V2RuNi2Si4 (P3m1)

This crystal was modelled from V2CoNi2Si4 (P3m1; itself made from NiSi2 by substitution) by replacing Co by Ru.

We optimised the atoms and lattice with plane-wave PBEsol in VASP, keeping the symmetry. For comparison we relaxed it with SCAN+rVV10 (VASP) and LDA (GPAW).

Computing times, on virtual CPUs of a shared Intel Xeon server
Method | k-points | One run
PBEsol (VASP) | 10×10×3 | not given
LDA (GPAW) | 10×10×3 | 4.3 min on 8 CPUs
SCAN+rVV10 (VASP) | 10×10×3 | not given
PBEsol+DMFT (w2dynamics) | 12×12×4 | not given
One run is the wall time to compute the 9-atom cell from scratch, at fixed geometry with those k-points, plus any analysis of its bands, orbitals and charges, which differs between methods. DMFT's k-points and times are for primitive cells, which can have fewer atoms, and one run covers its bands and all the iterations of its loop.

A machine-learned potential finds that this structure, once disturbed, distorts and gains at least 12 meV per atom. The anisotropy is the energy with the spins across an axis, as a mean over such directions, less that with them along it. Here that axis is the crystal's main axis of symmetry. It is the spin-orbit part alone, with no dipolar or shape energy, for a perfectly ordered crystal at 0 K, from the magnetic force theorem on a finer k-mesh than the one listed (in the first method, 20×20×7). In tests on 17 metals, PBEsol gave the measured sign for 16, but came within a factor of two for only 10. SCAN+rVV10 is the meta-GGA SCAN with nonlocal correlation for dispersion forces. The spins were started parallel, and another order may lie lower.

Formation energy (eV/atom): PBEsol gives −0.189, SCAN+rVV10 gives −0.186, LDA gives −0.189
Spin moment per atom (μB): PBEsol gives 0.10, SCAN+rVV10 gives 0.17, LDA gives 0.06
Volume per atom (Å³): PBEsol gives 13.95, SCAN+rVV10 gives 13.90, LDA gives 13.66
Magnetocrystalline anisotropy (positive for an easy axis), in meV/atom: PBEsol gives −0.018

It has no band gap in PBEsol, and the states at the Fermi level are mainly V d and Ni d. Dynamical mean-field theory (PBEsol+DMFT in w2dynamics; U = 8.5 eV and J = 0.93 eV on Ni d; U = 4.7 eV and J = 0.62 eV on Ru d; U = 4.9 eV and J = 0.64 eV on V d) describes the paramagnet at 600 K. Such results depend on U and J. The paramagnet is a Fermi liquid. It has a mass enhancement of 1.5 and no large unscreened d moment.

The crystal is trigonal (P3m1). Its primitive cell in extended XYZ format, in Å:
9
Lattice="3.7886 0 0 -1.8943 3.281 0 0 0 10.103" pbc="T T T"
Si 1.894 1.094 9.205
Si 1.894 1.094 4.435
Si 0 0 2.29
Si 0 2.187 0.865
V 0 0 7.629
V 0 2.187 5.859
Ru 0 2.187 3.347
Ni 0 0 10.049
Ni 1.894 1.094 6.836